Relaxed structures: SiGe

In strained SiGe, one Si atom in 16 (next to 4 Si) was replaced by B or Ga. All runs used one cell of 32 atoms, in which the atoms and the lattice normal to the strained plane relaxed.

B substituting for Si (next to 4 Si) in SiGe (P-3m1), under -1.2% of biaxial strain in the (0001) plane, 1 in 16, relaxed in PBEsol (GPAW):
{"group": "P3m1", "cell": {"a": 7.737, "c": 12.835}, "sites": [["B", "1a", 0, 0, 0.4706], ["Ge", "1a", 0, 0, 0.7764], ["Ge", "1a", 0, 0, 0.9657], ["Ge", "1b", "1/3", "2/3", 0.0329], ["Ge", "1b", "1/3", "2/3", 0.2237], ["Ge", "3d", 0.3257, 0.1628, 0.2287], ["Ge", "3d", 0.3316, 0.1658, 0.0376], ["Ge", "3d", 0.5012, 0.0024, 0.9648], ["Ge", "3d", 0.5015, 0.0029, 0.773], ["Si", "1a", 0, 0, 0.3096], ["Si", "1b", "1/3", "2/3", 0.5274], ["Si", "1b", "1/3", "2/3", 0.7111], ["Si", "3d", 0.3008, 0.1504, 0.522], ["Si", "3d", 0.3296, 0.1648, 0.7064], ["Si", "3d", 0.5002, 0.0003, 0.2891], ["Si", "3d", 0.5019, 0.0038, 0.4725]]}

Ga substituting for Si (next to 4 Si) in SiGe (P-3m1), under -1.2% of biaxial strain in the (0001) plane, 1 in 16, relaxed in PBEsol (GPAW) (doubtful):
{"group": "P3m1", "cell": {"a": 7.737, "c": 13.033}, "sites": [["Ga", "1a", 0, 0, 0.4689], ["Ge", "1a", 0, 0, 0.7755], ["Ge", "1a", 0, 0, 0.9643], ["Ge", "1b", "1/3", "2/3", 0.0376], ["Ge", "1b", "1/3", "2/3", 0.2263], ["Ge", "3d", 0.0013, 0.5006, 0.7768], ["Ge", "3d", 0.002, 0.501, 0.9646], ["Ge", "3d", 0.3329, 0.1664, 0.2221], ["Ge", "3d", 0.3349, 0.1674, 0.0341], ["Si", "1a", 0, 0, 0.2856], ["Si", "1b", "1/3", "2/3", 0.5284], ["Si", "1b", "1/3", "2/3", 0.7101], ["Si", "3d", 0.3355, 0.1678, 0.7117], ["Si", "3d", 0.3359, 0.168, 0.5315], ["Si", "3d", 0.501, 0.002, 0.2891], ["Si", "3d", 0.5017, 0.0034, 0.4711]]}
